Relaxed structures: Al4HfZrC5

Hydrostatic pressure was applied to Al4HfZrC5. The atoms and the lattice relaxed at each pressure.

Al4HfZrC5 (R3m), relaxed in LDA (VASP):
{"group": "R3m", "cell": {"a": 3.302, "c": 40.502}, "sites": [["Al", "3a", 0, 0, 0.0884], ["Al", "3a", 0, 0, 0.1894], ["Al", "3a", 0, 0, 0.8108], ["Al", "3a", 0, 0, 0.9118], ["C", "3a", 0, 0, 0.1361], ["C", "3a", 0, 0, 0.2672], ["C", "3a", 0, 0, 0.7332], ["C", "3a", 0, 0, 0.8641], ["C", "3a", 0, 0, 0.9993], ["Hf", "3a", 0, 0, 0.6338], ["Zr", "3a", 0, 0, 0.3659]]}

Al4HfZrC5 (R3m), at 1.5 GPa, relaxed in LDA (VASP):
{"group": "R3m", "cell": {"a": 3.295, "c": 40.395}, "sites": [["Al", "3a", 0, 0, 0.0883], ["Al", "3a", 0, 0, 0.1892], ["Al", "3a", 0, 0, 0.8106], ["Al", "3a", 0, 0, 0.9115], ["C", "3a", 0, 0, 0.0007], ["C", "3a", 0, 0, 0.1359], ["C", "3a", 0, 0, 0.2667], ["C", "3a", 0, 0, 0.7328], ["C", "3a", 0, 0, 0.8639], ["Hf", "3a", 0, 0, 0.3662], ["Zr", "3a", 0, 0, 0.6341]]}

Al4HfZrC5 (R3m), at 3 GPa, relaxed in LDA (VASP):
{"group": "R3m", "cell": {"a": 3.287, "c": 40.29}, "sites": [["Al", "3a", 0, 0, 0.0885], ["Al", "3a", 0, 0, 0.1894], ["Al", "3a", 0, 0, 0.8108], ["Al", "3a", 0, 0, 0.9117], ["C", "3a", 0, 0, 0.1362], ["C", "3a", 0, 0, 0.2671], ["C", "3a", 0, 0, 0.7333], ["C", "3a", 0, 0, 0.8641], ["C", "3a", 0, 0, 0.9993], ["Hf", "3a", 0, 0, 0.6338], ["Zr", "3a", 0, 0, 0.3659]]}

Al4HfZrC5 (R3m), at 4.5 GPa, relaxed in LDA (VASP):
{"group": "R3m", "cell": {"a": 3.28, "c": 40.188}, "sites": [["Al", "3a", 0, 0, 0.0883], ["Al", "3a", 0, 0, 0.1892], ["Al", "3a", 0, 0, 0.8106], ["Al", "3a", 0, 0, 0.9115], ["C", "3a", 0, 0, 0.0007], ["C", "3a", 0, 0, 0.136], ["C", "3a", 0, 0, 0.2666], ["C", "3a", 0, 0, 0.733], ["C", "3a", 0, 0, 0.8638], ["Hf", "3a", 0, 0, 0.3662], ["Zr", "3a", 0, 0, 0.634]]}

Al4HfZrC5 (R3m), at 6 GPa, relaxed in LDA (VASP):
{"group": "R3m", "cell": {"a": 3.273, "c": 40.09}, "sites": [["Al", "3a", 0, 0, 0.0885], ["Al", "3a", 0, 0, 0.1894], ["Al", "3a", 0, 0, 0.8108], ["Al", "3a", 0, 0, 0.9116], ["C", "3a", 0, 0, 0.1362], ["C", "3a", 0, 0, 0.267], ["C", "3a", 0, 0, 0.7334], ["C", "3a", 0, 0, 0.864], ["C", "3a", 0, 0, 0.9993], ["Hf", "3a", 0, 0, 0.6337], ["Zr", "3a", 0, 0, 0.366]]}
